Relaxed structures: Ag2In2SO3

One point defect at a time was put into Ag2In2SO3: Ag vacancy (next to 2 O); Ag vacancy (next to 1 O and 1 S). The perfect cell has 32 atoms. Its lattice was held, and the atoms relaxed.

A neutral Ag vacancy (next to 2 O) in Ag2In2SO3 (Pm), 32-atom cell, relaxed in PBEsol:
31
Lattice="-2.3766 1.3721 6.6725 -1.5892 8.8005 0.7263 -8.4161 -3.024 0.7263" pbc="T T T"
Ag -5.561 3.211 0.809
O -3.674 0.253 2.473
O -2.056 3.055 2.473
O -6.972 0.051 2.803
O -3.53 6.012 2.803
O -5.222 3.015 2.951
O -8.692 3.062 3.139
O -6.997 5.996 3.139
O -10.217 5.899 3.681
In -3.45 1.992 3.781
In -8.641 -0.966 3.88
In -6.923 1.997 3.941
In -5.191 4.997 3.941
In -3.484 7.966 3.88
In -10.201 1.926 4.17
In -6.769 7.871 4.17
In -8.467 4.889 4.283
O -1.671 0.965 4.485
O -8.487 0.906 5.043
O -5.028 6.896 5.043
O -6.728 3.884 5.12
S -5.032 0.847 5.483
S -3.249 3.935 5.483
S -9.944 3.717 6.261
S -8.191 6.754 6.261
Ag -6.481 2.111 7.041
Ag -5.069 4.557 7.041
Ag -9.283 1.417 7.233
Ag -5.869 7.33 7.233
Ag -11.527 5.033 7.713
Ag -10.122 7.467 7.713

A neutral Ag vacancy (next to 1 O and 1 S) in Ag2In2SO3 (Pm), 32-atom cell, relaxed in PBEsol:
31
Lattice="-2.3766 1.3721 6.6725 -1.5892 8.8005 0.7263 -8.4161 -3.024 0.7263" pbc="T T T"
Ag -5.543 3.483 0.878
Ag -4.081 6.015 0.878
O -3.662 0.176 2.307
O -1.995 3.122 2.483
O -6.913 0.009 2.83
O -8.693 3.016 3.033
O -5.211 2.987 2.956
O -3.485 5.976 2.956
O -6.799 5.896 3.167
In -3.448 1.954 3.546
O -10.174 5.914 3.556
In -6.919 1.942 3.881
In -3.435 7.978 3.881
In -8.609 -0.942 3.995
In -8.379 4.858 4.118
In -5.141 4.939 4.09
In -6.689 7.784 4.118
O -1.725 0.979 4.343
In -10.126 1.941 4.272
O -8.42 0.937 5.07
O -6.747 3.748 5.127
O -4.913 6.925 5.127
S -4.997 0.779 5.475
S -3.22 3.83 5.586
S -8.229 6.722 6.058
S -9.883 3.87 6.201
Ag -2.856 1.43 6.579
Ag -6.467 2.41 6.97
Ag -3.614 7.352 6.97
Ag -4.986 4.849 7.069
Ag -9.376 1.691 7.305
